Relaxed structures: CaNiSnGe2

In CaNiSnGe2, every Ca atom was replaced by Ba, La or Eu. Each began in the structure of CaNiSnGe2, and the atoms and the lattice relaxed within its symmetry.

CaNiSnGe2 (I4mm), relaxed in PBEsol (VASP):
{"group": "I4mm", "cell": {"a": 4.399, "c": 10.173}, "sites": [["Ca", "2a", 0, 0, 0.9966], ["Ge", "4b", 0, 0.5, 0.24], ["Ni", "2a", 0, 0, 0.6553], ["Sn", "2a", 0, 0, 0.414]]}

BaNiSnGe2 (I4mm), relaxed in PBEsol (VASP):
{"group": "I4mm", "cell": {"a": 4.568, "c": 10.262}, "sites": [["Ba", "2a", 0, 0, 0.9995], ["Ge", "4b", 0, 0.5, 0.2408], ["Ni", "2a", 0, 0, 0.6583], ["Sn", "2a", 0, 0, 0.4066]]}

EuNiSnGe2 (I4mm), held on the lattice of CaNiSnGe2, spin-polarized, relaxed in PBEsol (VASP):
{"group": "I4mm", "cell": {"a": 4.399, "c": 10.172}, "sites": [["Eu", "2a", 0, 0, 0.994], ["Ge", "4b", 0, 0.5, 0.2401], ["Ni", "2a", 0, 0, 0.6573], ["Sn", "2a", 0, 0, 0.4145]]}
